Relaxed structures: In3AsSb2

Films of In3AsSb2 with (100) faces were cut to different thicknesses. Each has the bulk's composition, and bare surfaces. Indices refer to the conventional cell of the ordered crystal (I-4m2). On the cubic axes of the simpler crystal in which As and Sb aren't told apart, (100) is of the type {110}. The in-plane lattice was held at the bulk's, and all atoms relaxed.

The (100) surface of In3AsSb2 (I-4m2), 4.6 Å film, relaxed in PBE (VASP):
12
Lattice="4.5957 0 0 0 19.405 0 0 0 15.2979" pbc="T T F"
Sb 0 1.295 6.037
Sb 0 7.918 5.985
As 0 14.316 6.577
In 2.298 6.677 7.106
In 2.298 0.202 7.308
In 2.298 13.252 7.551
In 0 3.55 7.747
In 0 9.905 7.99
In 0 16.38 8.192
As 2.298 4.614 8.721
Sb 2.298 10.998 9.261
Sb 2.298 17.62 9.313

The (100) surface of In3AsSb2 (I-4m2), 6.9 Å film, relaxed in PBE (VASP):
18
Lattice="4.5957 0 0 0 19.405 0 0 0 17.5957" pbc="T T F"
Sb 0 1.786 6.17
Sb 0 8.012 6.184
As 0 14.593 6.355
In 2.298 0.302 6.915
In 2.298 13.278 6.935
In 2.298 6.554 6.975
In 0 3.046 8.798
As 2.298 4.59 8.798
In 0 9.306 8.798
Sb 2.298 11.076 8.798
In 0 15.779 8.798
Sb 2.298 17.54 8.798
In 2.298 6.554 10.62
In 2.298 0.302 10.681
In 2.298 13.278 10.661
As 0 14.593 11.24
Sb 0 1.786 11.426
Sb 0 8.012 11.411

The (100) surface of In3AsSb2 (I-4m2), 9.2 Å film, relaxed in PBE (VASP):
24
Lattice="4.5957 0 0 0 19.405 0 0 0 19.8936" pbc="T T F"
Sb 0 1.859 6.231
Sb 0 7.827 6.151
As 0 14.656 6.249
In 2.298 13.397 6.93
In 2.298 0.429 7.088
In 2.298 6.535 7.214
In 0 9.464 8.514
In 0 15.945 8.607
Sb 2.298 11.173 8.712
In 0 3.157 8.806
Sb 2.298 17.641 8.889
As 2.298 4.644 9.07
As 0 14.346 10.824
Sb 0 7.938 11.004
In 2.298 12.86 11.087
Sb 0 1.471 11.182
In 2.298 6.242 11.287
In 2.298 19.167 11.38
In 0 16.238 12.68
In 0 10.132 12.806
In 0 3.694 12.963
As 2.298 4.953 13.645
Sb 2.298 11.562 13.662
Sb 2.298 17.53 13.743
